Relaxed structures: B2NP

In B2NP, every P atom was replaced by As or Sb. Each began in the structure of B2NP, and the atoms and the lattice relaxed within its symmetry.

B2NP (I-42d), relaxed in WC (GPAW):
{"group": "I-42d", "cell": {"a": 4.106, "c": 8.076}, "sites": [["B", "8d", 0.1867, 0.25, 0.625], ["N", "4b", 0, 0, 0.5], ["P", "4a", 0, 0, 0]]}

B2NAs (I-42d), relaxed in r2SCAN (our DFT code):
{"group": "I-42d", "cell": {"a": 4.242, "c": 8.307}, "sites": [["As", "4a", 0, 0, 0], ["B", "8d", 0.1749, 0.25, 0.625], ["N", "4b", 0, 0, 0.5]]}

B2NAs (I-42d), relaxed in PBEsol (our DFT code):
{"group": "I-42d", "cell": {"a": 4.229, "c": 8.248}, "sites": [["As", "4a", 0, 0, 0], ["B", "8d", 0.171, 0.25, 0.625], ["N", "4b", 0, 0, 0.5]]}

B2NAs (I-42d), relaxed in WC (GPAW):
{"group": "I-42d", "cell": {"a": 4.235, "c": 8.259}, "sites": [["As", "4a", 0, 0, 0], ["B", "8d", 0.1705, 0.25, 0.625], ["N", "4b", 0, 0, 0.5]]}

B2NSb (I-42d), relaxed in r2SCAN (our DFT code):
{"group": "I-42d", "cell": {"a": 4.528, "c": 8.617}, "sites": [["B", "8d", 0.1467, 0.25, 0.625], ["N", "4b", 0, 0, 0.5], ["Sb", "4a", 0, 0, 0]]}

B2NSb (I-42d), relaxed in PBEsol (our DFT code):
{"group": "I-42d", "cell": {"a": 4.505, "c": 8.522}, "sites": [["B", "8d", 0.141, 0.25, 0.625], ["N", "4b", 0, 0, 0.5], ["Sb", "4a", 0, 0, 0]]}

B2NSb (I-42d), relaxed in WC (GPAW):
{"group": "I-42d", "cell": {"a": 4.504, "c": 8.526}, "sites": [["B", "8d", 0.142, 0.25, 0.625], ["N", "4b", 0, 0, 0.5], ["Sb", "4a", 0, 0, 0]]}

B2NAs (I-42d), held on the lattice of B2NP, relaxed in r2SCAN (our DFT code):
{"group": "I-42d", "cell": {"a": 4.116, "c": 8.12}, "sites": [["As", "4a", 0, 0, 0], ["B", "8d", 0.1721, 0.25, 0.625], ["N", "4b", 0, 0, 0.5]]}

B2NAs (I-42d), held on the lattice of B2NP, relaxed in PBEsol (our DFT code):
{"group": "I-42d", "cell": {"a": 4.104, "c": 8.069}, "sites": [["As", "4a", 0, 0, 0], ["B", "8d", 0.1684, 0.25, 0.625], ["N", "4b", 0, 0, 0.5]]}

B2NAs (I-42d), held on the lattice of B2NP, relaxed in WC (GPAW):
{"group": "I-42d", "cell": {"a": 4.106, "c": 8.076}, "sites": [["As", "4a", 0, 0, 0], ["B", "8d", 0.1677, 0.25, 0.625], ["N", "4b", 0, 0, 0.5]]}
